Relaxed structures: Ta3WS6

A uniaxial stress strained Ta3WS6 along [11-20]. Positive strain is tensile. The atoms and the rest of the lattice relaxed, so that the only stress is the imposed one.

Ta3WS6 (R3), relaxed in r2SCAN (VASP):
{"group": "R3", "cell": {"a": 5.772, "c": 18.288}, "sites": [["S", "9b", 0.002, 0.3451, 0.7508], ["S", "9b", 0.0024, 0.6717, 0.5825], ["Ta", "3a", 0, 0, 0.3333], ["Ta", "3a", 0, 0, 0.6672], ["Ta", "3a", 0, 0, 0.8326], ["W", "3a", 0, 0, 0.167]]}

Ta3WS6 (R3), +0.8% uniaxial strain along [11-20], relaxed in r2SCAN (VASP):
10
Lattice="2.9127 -1.6627 6.1031 0.0028 3.291 6.0926 -2.9055 -1.6618 6.1" pbc="T T T"
W 0 0.033 3.057
Ta 0.009 -0.043 6.097
S 1.042 -1.625 7.632
S -1.893 -0.066 7.635
S 0.921 1.64 7.645
S -0.949 -1.647 10.649
S 1.901 -0.013 10.662
S -0.992 1.616 10.659
Ta 0.003 0.011 12.209
Ta 0.006 -0.074 15.234

Ta3WS6 (R3), +1.6% uniaxial strain along [11-20], relaxed in r2SCAN (VASP):
10
Lattice="2.942 -1.6678 6.0898 0.0002 3.2731 6.073 -2.9225 -1.6566 6.0835" pbc="T T T"
W -0.005 0.054 3.05
Ta 0.019 -0.069 6.08
S 1.069 -1.627 7.614
S -1.894 -0.067 7.609
S 0.938 1.628 7.627
S -0.954 -1.65 10.617
S 1.91 -0.028 10.643
S -1.008 1.6 10.623
Ta 0.004 0.019 12.176
Ta 0.02 -0.116 15.193

Ta3WS6 (R3), +1.6% uniaxial strain along [11-20], relaxed in PBEsol (VASP):
10
Lattice="2.8818 -1.6355 6.12 0.0011 3.2431 6.1121 -2.8783 -1.6348 6.1186" pbc="T T T"
W -0.001 0.023 3.073
Ta 0.004 -0.026 6.107
S 1.026 -1.584 7.665
S -1.874 -0.077 7.654
S 0.905 1.621 7.667
S -0.94 -1.624 10.684
S 1.876 0.006 10.697
S -0.98 1.579 10.681
Ta 0.002 -0.001 12.253
Ta 0.005 -0.052 15.273

Ta3WS6 (R3), +2.4% uniaxial strain along [11-20], relaxed in r2SCAN (VASP):
10
Lattice="3.0002 -1.707 6.0714 -0.0273 3.2668 6.0452 -2.9104 -1.6209 6.0514" pbc="T T T"
W -0.051 0.078 3.04
Ta 0.064 -0.071 6.053
S 1.118 -1.625 7.582
S -1.888 -0.043 7.558
S 0.955 1.628 7.612
S -0.927 -1.667 10.553
S 1.934 -0.064 10.61
S -1.015 1.59 10.581
Ta 0.01 0.016 12.124
Ta 0.112 -0.148 15.127

Ta3WS6 (R3), +2.4% uniaxial strain along [11-20], relaxed in PBEsol (VASP):
10
Lattice="2.905 -1.6347 6.1019 0.0028 3.2308 6.0904 -2.9004 -1.6352 6.0997" pbc="T T T"
W 0 0.033 3.064
Ta 0.007 -0.038 6.088
S 1.046 -1.587 7.64
S -1.881 -0.083 7.626
S 0.921 1.609 7.645
S -0.953 -1.622 10.647
S -0.996 1.57 10.645
S 1.885 0 10.667
Ta 0.003 -0.001 12.213
Ta 0.005 -0.077 15.225

Ta3WS6 (R3), +2.4% uniaxial strain along [11-20], other dimensions held, relaxed in r2SCAN (VASP):
10
Lattice="2.9553 -1.6663 6.0959 0 3.3325 6.0959 -2.9553 -1.6663 6.0959" pbc="T T T"
W 0 0.064 3.057
Ta 0.012 -0.054 6.096
S 1.066 -1.639 7.619
S -1.916 -0.039 7.64
S 0.944 1.673 7.643
S -0.979 -1.643 10.642
S 1.912 -0.006 10.653
S -1.024 1.666 10.661
Ta -0.008 0.055 12.201
Ta -0.008 -0.077 15.228

Ta3WS6 (R3), +2.4% uniaxial strain along [11-20], other dimensions held, relaxed in PBEsol (VASP):
10
Lattice="2.9027 -1.6366 6.149 0 3.2732 6.149 -2.9027 -1.6366 6.149" pbc="T T T"
W -0.001 0.031 3.087
Ta 0.005 -0.021 6.142
S 1.032 -1.592 7.701
S -1.89 -0.057 7.699
S 0.919 1.645 7.707
S -0.958 -1.618 10.738
S 1.888 0.012 10.749
S -0.99 1.615 10.742
Ta -0.002 0.021 12.314
Ta -0.002 -0.035 15.355
